Ru3CoNi4 (P4/mmm)

This crystal was built from Fe3CoPt4 (P4/mmm; itself made from FePt by substitution) by replacing Pt by Ni, then replacing Fe by Ru.

PBEsol: plane-wave DFT (VASP), gave the structure
PET-OMat-S: machine-learned potential, relaxed for itself

Computing times, on virtual CPUs of a shared AMD EPYC server
Method | k-points | One run
PBEsol (VASP) | 15×15×3 | not given
OFR2 (VASP) | 15×15×3 | not given
SCAN (VASP) | 15×15×3 | not given
PET-OMat-S | n/a | under 1 s on 1 CPU
PBEsol+DMFT (w2dynamics) | 16×16×4 | 16 min on 16 CPUs
One run is the wall time to compute the 8-atom cell from scratch, at fixed geometry with those k-points, plus any analysis of its bands, orbitals and charges, which differs between methods. DMFT's k-points and times are for primitive cells, which can have fewer atoms, and one run covers its bands and all the iterations of its loop.

In a related crystal, the magnetocrystalline anisotropy (positive for an easy axis) still moved with levels on about a quarter more k-points along each axis than its usual fine mesh. The anisotropy is the energy with the spins across an axis, as a mean over such directions, less that with them along it. Here that axis is the crystal's main axis of symmetry. It is the spin-orbit part alone, with no dipolar or shape energy, for a perfectly ordered crystal at 0 K, from the magnetic force theorem on a finer k-mesh than the one listed (in the first method, 25×25×5). In tests on 17 metals, PBEsol gave the measured sign for 16, but came within a factor of two for only 10. The spins were started parallel, and another order may lie lower.

data_Ru3CoNi4
_symmetry_space_group_name_H-M 'P4/mmm'
_symmetry_Int_Tables_number 123
_cell_length_a 2.543
_cell_length_b 2.543
_cell_length_c 14.319
_cell_angle_alpha 90
_cell_angle_beta 90
_cell_angle_gamma 90
loop_
_atom_site_label
_atom_site_fract_x
_atom_site_fract_y
_atom_site_fract_z
Ru1 0 0 0.2557
Ru2 0 0 0
Co1 0 0 0.5
Ni1 0.5 0.5 0.128
Ni2 0.5 0.5 0.3831

Property | Method and value
Formation energy (eV/atom) | PBEsol gives 0.148, PET-OMat-S gives 0.149
Spin moment per atom (μB) | PBEsol gives 0.32
Volume per atom (Å³) | PBEsol gives 11.58, PET-OMat-S gives 12.00
Magnetocrystalline anisotropy (positive for an easy axis), in meV/atom | PBEsol gives 0.017

It has no band gap in PBEsol, and the states at the Fermi level are mainly Ni d and Ru d. SCAN in the program VASP disagrees on the spin moment per atom, giving 0.48 μB. Dynamical mean-field theory (PBEsol+DMFT in w2dynamics; U = 7.3 eV and J = 0.88 eV on Co d; U = 8.5 eV and J = 0.93 eV on Ni d; U = 4.7 eV and J = 0.62 eV on Ru d) describes the paramagnet at 600 K. Such results depend on U and J. The paramagnet is a metal whose quasiparticles are damped, so its mass enhancement is rough. It has a mass enhancement of 2.0 and unscreened d moments of up to 1.1 μB.

At 0 K, PET-OMat-S finds no imaginary vibration at the zone centre. In PBEsol it is unstable against its elements.